Orthorhombic MnIrNiAl from first principles

This crystal was derived from MnRhNiGa (Pmmm; itself made from Ni2MnGa by substitution) by replacing Ga by Al, then replacing Rh by Ir.

Method
VASP relaxed the cell in PBEsol, with PBE PAW potentials (Al, Mn_pv, Ni, Ir), a 500 eV cutoff, Gaussian smearing of 0.1 eV. A copy was also relaxed with the hybrid HSE06 (our DFT code).

Computing times, on virtual CPUs of a shared AMD EPYC server
Method | k-points | One run
PBEsol (VASP) | 12×9×10 | not given
rMS-RPBEl (VASP) | 12×9×10 | not given
r2SCAN (our DFT code) | 12×9×10 | 75 s on 1 CPU
HSE06 (our DFT code) | 10×7×8 | 63 s on 6 CPUs
HISS (our DFT code) | 10×7×8 | 81 s on 6 CPUs
PBEsol+DMFT (w2dynamics) | 14×12×12 | not given
One run is the wall time to compute the 4-atom cell from scratch, at fixed geometry with those k-points, plus any analysis of its bands, orbitals and charges, which differs between methods. DMFT's k-points and times are for primitive cells, which can have fewer atoms, and one run covers its bands and all the iterations of its loop.

The formation energy's elemental references include antiferromagnetic fcc Mn. The anisotropy is the energy with the spins across an axis, as a mean over such directions, less that with them along it. Here that axis is the orthorhombic axis of 4.04 Å. It is the spin-orbit part alone, with no dipolar or shape energy, for a perfectly ordered crystal at 0 K, from the magnetic force theorem on a finer k-mesh than the one listed (in the first method, 20×16×16). In tests on 17 metals, PBEsol gave the measured sign for 16, but came within a factor of two for only 10. HSE06 tends to make a metal's bands too wide and its moments too large, so a GGA is often nearer to measurement. Bulk MnIrNiAl was computed with parallel spins. At its relaxed geometry under PBEsol, the lower of two antiparallel starts ends about 15 meV per magnetic atom higher, and no other order was tried.

Structure
The crystal is orthorhombic (Pmmm). Its primitive cell in POSCAR format:
MnIrNiAl
1.0
3.1858 0 0
0 4.038 0
0 0 3.9681
Mn Ni Al Ir
1 1 1 1
Direct
0 0 0
0.5 0 0.5
0 0.5 0.5
0.5 0.5 0

Stability
At 0 K, PBEsol finds no imaginary vibration at the zone centre.

Properties
Property | PBEsol | HSE06
Formation energy (eV/atom) | −0.432 | −0.723
Spin moment per atom (μB) | 1.09 | 1.25
Volume per atom (Å³) | 12.76 | 13.26
Magnetocrystalline anisotropy (positive for an easy axis), in meV/atom | −0.930 | n/a

It has no band gap in PBEsol, and the states at the Fermi level are mainly Ir d, Ni d and Mn d. It has none in HSE06 or HISS either. r2SCAN in our DFT code disagrees on the magnetocrystalline anisotropy (positive for an easy axis), giving −0.393 meV/atom. Dynamical mean-field theory (PBEsol+DMFT in w2dynamics; U = 6 eV and J = 0.76 eV on Mn d; U = 8.5 eV and J = 0.93 eV on Ni d) describes the paramagnet at 600 K. Such results depend on U and J. The paramagnet is a bad metal, in which d electrons of Mn scatter too strongly to form quasiparticles, so it has no mass enhancement. It has unscreened d moments of up to 3.6 μB.